Relaxed structures: WSeTe

One point defect at a time was put into WSeTe: Se vacancy; Te vacancy; Se-on-W antisite. The perfect cell has 24 atoms. Its lattice was held, and the atoms relaxed.

WSeTe (P-3m1), relaxed in rev-vdW-DF2 (VASP):
{"group": "P-3m1", "cell": {"a": 3.418, "c": 13.619}, "sites": [["Se", "2d", "1/3", "2/3", 0.1155], ["Te", "2d", "1/3", "2/3", 0.3735], ["W", "2d", "1/3", "2/3", 0.7646]]}

A neutral Se vacancy in WSeTe (P-3m1), 24-atom cell, relaxed in rev-vdW-DF2 (VASP):
{"group": "P3m1", "cell": {"a": 6.836, "c": 13.619}, "sites": [["Se", "1c", "2/3", "1/3", 0.1139], ["Se", "3d", 0.0004, 0.5002, 0.8842], ["Se", "3d", 0.1663, 0.3326, 0.1141], ["Te", "1a", 0, 0, 0.6198], ["Te", "1c", "2/3", "1/3", 0.3721], ["Te", "3d", 0.0054, 0.5027, 0.6319], ["Te", "3d", 0.167, 0.334, 0.3721], ["W", "1a", 0, 0, 0.2344], ["W", "1c", "2/3", "1/3", 0.7673], ["W", "3d", 0.1553, 0.3105, 0.7656], ["W", "3d", 0.5, 0, 0.2338]]}

A neutral Te vacancy in WSeTe (P-3m1), 24-atom cell, relaxed in rev-vdW-DF2 (VASP):
{"group": "P3m1", "cell": {"a": 6.836, "c": 13.619}, "sites": [["Se", "1a", 0, 0, 0.1063], ["Se", "1b", "1/3", "2/3", 0.8838], ["Se", "3d", 0.3341, 0.167, 0.8837], ["Se", "3d", 0.5045, 0.0089, 0.12], ["Te", "1b", "1/3", "2/3", 0.6257], ["Te", "3d", 0.001, 0.5005, 0.3728], ["Te", "3d", 0.3323, 0.1661, 0.6257], ["W", "1a", 0, 0, 0.7644], ["W", "1b", "1/3", "2/3", 0.2354], ["W", "3d", 0, 0.5, 0.7636], ["W", "3d", 0.3054, 0.1527, 0.2364]]}

A neutral Se-on-W antisite in WSeTe (P-3m1), 24-atom cell, relaxed in rev-vdW-DF2 (VASP):
24
Lattice="6.8356 0 0 -3.4178 5.9198 0 0 0 13.6194" pbc="T T T"
Se -0.012 3.92 1.543
Se 3.413 3.92 1.543
Se 5.118 0.944 1.561
Se 1.7 0.954 1.551
W -0.01 1.948 3.176
W 3.41 1.948 3.176
W -1.718 4.896 3.183
W 1.7 4.887 3.18
Te 5.118 0.947 5.053
Te 1.7 0.956 5.052
Te -0.007 3.913 5.067
Te 3.407 3.913 5.067
Te -0.097 1.926 8.387
Te 3.497 1.926 8.387
Te -1.718 4.851 8.431
Te 1.7 4.877 8.656
W 5.118 1.057 10.44
W -0.135 3.793 10.418
W 3.535 3.793 10.418
Se 1.7 1.852 10.616
Se -1.718 4.948 11.95
Se 1.7 4.893 11.959
Se -0.249 1.987 12.281
Se 3.649 1.987 12.281
